Crystal record: LiGeNO (Pca21)

This crystal was built from LiSiNO (Pca21) by replacing Si by Ge.

We optimised the atoms and lattice with plane-wave PBEsol in VASP, keeping the symmetry. We then ran the hybrid HSE06@PBE (GPAW) and mBJ (VASP) on the result. For comparison we relaxed it with the machine-learned potential MACE-MPA-0.

Computing times, on virtual CPUs of a shared server
Method | k-points | One run
PBEsol (VASP) | 5×4×5 | not given
mBJ (VASP) | 5×4×5 | not given
HSE06@PBE (GPAW) | 3×2×3 | 2.3 min on 2 CPUs
MACE-MPA-0 | n/a | under 1 s on 1 CPU
One run is the wall time to compute the 16-atom cell from scratch, at fixed geometry with those k-points, plus any analysis of its bands, orbitals and charges, which differs between methods.

data_LiGeNO
_symmetry_space_group_name_H-M 'Pca21'
_symmetry_Int_Tables_number 29
_cell_length_a 5.405
_cell_length_b 6.466
_cell_length_c 4.989
_cell_angle_alpha 90
_cell_angle_beta 90
_cell_angle_gamma 90
loop_
_atom_site_label
_atom_site_fract_x
_atom_site_fract_y
_atom_site_fract_z
Li1 0.4014 0.6105 0.4953
N1 0.4006 0.1031 0.1377
O1 0.4423 0.6422 0.107
Ge1 0.0774 0.1271 0.01

Li has 1 N at 2.25 and 3 O at 1.92 to 1.96 Å; Ge has 3 N at 1.87 to 1.88 and 1 O at 1.73 Å.

Property | Method and value
Band gap (eV) | PBEsol gives 3.43, HSE06@PBE gives 5.02, mBJ gives 4.99
Formation energy (eV/atom) | PBEsol gives −1.290, MACE-MPA-0 gives −1.265
Volume per atom (Å³) | PBEsol gives 10.90, MACE-MPA-0 gives 11.36
Bulk modulus (GPa) | MACE-MPA-0 gives 83
Harmonic-mean electron mass (m_e) | PBEsol gives 0.393, mBJ gives 0.499
Harmonic-mean hole mass (m_e) | PBEsol gives 0.82, mBJ gives 1.09

In PBEsol the gap is direct; the valence edge is mainly N p and O p.

At 0 K, MACE-MPA-0 finds no imaginary vibration in a supercell of 64 atoms.